Sc4PdIn3 (P4/mmm)

The starting structure is a calculated one from the Alexandria database (agm005959778).

We optimised the atoms and lattice with plane-wave r2SCAN in our DFT code, keeping the symmetry. For comparison we relaxed it with the hybrid HSE06 (our DFT code), PBEsol (our DFT code) and the machine-learned potential SevenNet-l3i5.

Computing times, on virtual CPUs of a shared AMD EPYC server
Method | k-points | One run
r2SCAN (our DFT code) | 12×12×3 | 64 s on 1 CPU
r2SCAN (VASP) | 12×12×3 | not given
PBEsol (our DFT code) | 12×12×3 | 38 s on 1 CPU
r2SCAN (our DFT code, second run) | 12×12×3 | 39 s on 1 CPU
HSE06 (our DFT code) | 10×10×3 | 40 s on 8 CPUs
SevenNet-l3i5 | n/a | under 1 s on 1 CPU
One run is the wall time to compute the 8-atom cell from scratch, at fixed geometry with those k-points, plus any analysis of its bands, orbitals and charges, which differs between methods.

HSE06 tends to make a metal's bands too wide and its moments too large, so a GGA is often nearer to measurement. The density of states is a broadened average over interpolated bands, and can be 20% or more from the value at the Fermi level itself.

The crystal is tetragonal, P4/mmm (No. 123), with a = 3.309 Å, c = 15.543 Å. Its sites are Sc 2g (0, 0, 0.1036), 2g (0, 0, 0.3678); Pd 1c (1/2, 1/2, 0); In 1d (1/2, 1/2, 1/2), 2h (1/2, 1/2, 0.2366).

At 0 K, PBEsol finds an imaginary vibration in a supercell of 256 atoms, which may only come from too few k-points.

Formation energy (eV/atom): r2SCAN gives −0.647, HSE06 gives −0.651, PBEsol gives −0.602, SevenNet-l3i5 gives −0.568
Volume per atom (Å³): r2SCAN gives 21.27, HSE06 gives 21.42, PBEsol gives 20.63, SevenNet-l3i5 gives 21.56
Bulk modulus (GPa): PBEsol gives 81, SevenNet-l3i5 gives 69
Density of states at E_F (states/eV per atom): r2SCAN gives 0.66, HSE06 gives 0.47, PBEsol gives 0.71
Shear modulus (GPa): PBEsol gives 32, SevenNet-l3i5 gives 17
Debye temperature from elasticity (K): PBEsol gives 275, SevenNet-l3i5 gives 202
Highest phonon at Γ (cm⁻¹): PBEsol gives 233, SevenNet-l3i5 gives 204

It has no band gap in r2SCAN, and the states at the Fermi level are mainly Sc d. It has none in HSE06 either.